Relaxed structures: ZrTiSi2

Biaxial strain was applied to ZrTiSi2 in the (010) plane. Positive strain is tensile. Indices refer to the conventional cell of the ordered crystal (Pmn21). The atoms and the rest of the lattice relaxed, so that the only stress is the imposed one.

ZrTiSi2 (Pmn21), -0.8% biaxial strain in the (010) plane, relaxed in PBE (VASP):
{"group": "Pmn2_1", "cell": {"a": 3.697, "b": 6.818, "c": 5.142}, "sites": [["Si", "2a", 0, 0.2225, 0.858], ["Si", "2a", 0, 0.6913, 0.6421], ["Ti", "2a", 0, 0.5731, 0.1264], ["Zr", "2a", 0, 0.0743, 0.3735]]}

ZrTiSi2 (Pmn21), +0.8% biaxial strain in the (010) plane, relaxed in PBE (VASP):
{"group": "Pmn2_1", "cell": {"a": 3.757, "b": 6.728, "c": 5.225}, "sites": [["Si", "2a", 0, 0.2217, 0.8593], ["Si", "2a", 0, 0.6909, 0.6407], ["Ti", "2a", 0, 0.5751, 0.1268], ["Zr", "2a", 0, 0.0763, 0.3733]]}

ZrTiSi2 (Pmn21), +1.6% biaxial strain in the (010) plane, relaxed in PBE (VASP):
{"group": "Pmn2_1", "cell": {"a": 3.787, "b": 6.685, "c": 5.267}, "sites": [["Si", "2a", 0, 0.2214, 0.8598], ["Si", "2a", 0, 0.6907, 0.6401], ["Ti", "2a", 0, 0.5761, 0.1269], ["Zr", "2a", 0, 0.0773, 0.3732]]}

ZrTiSi2 (Pmn21), +1.6% biaxial strain in the (010) plane, other dimensions held, relaxed in PBE (VASP):
{"group": "Pmn2_1", "cell": {"a": 3.787, "b": 6.771, "c": 5.267}, "sites": [["Si", "2a", 0, 0.2214, 0.8592], ["Si", "2a", 0, 0.6911, 0.6407], ["Ti", "2a", 0, 0.575, 0.127], ["Zr", "2a", 0, 0.0763, 0.3731]]}
